Computed properties of Sc8AgAu3Hg2Al2 (Cm)

This crystal was modelled from Sc4Ag2ZnAl (R-3m) by replacing Zn by Hg, then replacing 75% of the Ag by Au in an ordered pattern.

The geometry is from r2SCAN (our DFT code, 500 eV cutoff) under symmetry constraints. Values from the hybrid HSE06 (our DFT code) and PBEsol (our DFT code) follow a separate relaxation.

Computing times, on virtual CPUs of a shared AMD EPYC server
Method | k-points | One run
r2SCAN (our DFT code) | 7×4×7 | 2.4 min on 2 CPUs
r2SCAN (VASP) | 7×4×7 | not given
PBEsol (our DFT code) | 7×4×7 | 1.8 min on 2 CPUs
HSE12 (our DFT code) | 7×4×7 | 1.9 min on 16 CPUs
HSE06 (our DFT code) | 7×4×7 | 1.7 min on 16 CPUs
One run is the wall time to compute the 16-atom cell from scratch, at fixed geometry with those k-points, plus any analysis of its bands, orbitals and charges, which differs between methods.

HSE06 tends to make a metal's bands too wide and its moments too large, so a GGA is often nearer to measurement. The density of states is a broadened average over interpolated bands, and can be 20% or more from the value at the Fermi level itself.

The crystal is monoclinic (Cm). Its primitive cell in extended XYZ format, in Å:
16
Lattice="2.4083 -4.1713 0 7.2074 4.1612 -0.0066 -0.0025 -2.7823 8.0075" pbc="T T T"
Al 2.38 -1.407 3.998
Al 7.233 -1.386 3.963
Sc 2.421 -4.164 2.966
Sc 4.797 -0.012 3.001
Sc 7.194 1.373 5.044
Sc 4.815 -2.782 5.065
Sc 7.163 -1.426 1.001
Sc 2.453 -1.365 1.009
Sc 2.363 -1.417 6.977
Sc 7.248 -1.377 6.971
Hg 9.575 -0.034 0.069
Hg 4.852 0.02 0.016
Au 2.41 -4.17 5.698
Au 4.781 -0.021 5.792
Au 4.813 -2.783 2.288
Ag 7.217 1.386 2.136

Property | Method and value
Formation energy (eV/atom) | r2SCAN gives −0.610, HSE06 gives −0.614, PBEsol gives −0.593
Volume per atom (Å³) | r2SCAN gives 20.06, HSE06 gives 20.18, PBEsol gives 19.56
Density of states within 0.4 eV of E_F (states/eV per atom) | r2SCAN gives 0.71, HSE06 gives 0.51, PBEsol gives 0.84

It has no band gap in r2SCAN, and the states at the Fermi level are mainly Sc d. It has none in HSE12 or HSE06 either.

At 0 K, PBEsol finds no imaginary vibration at the zone centre.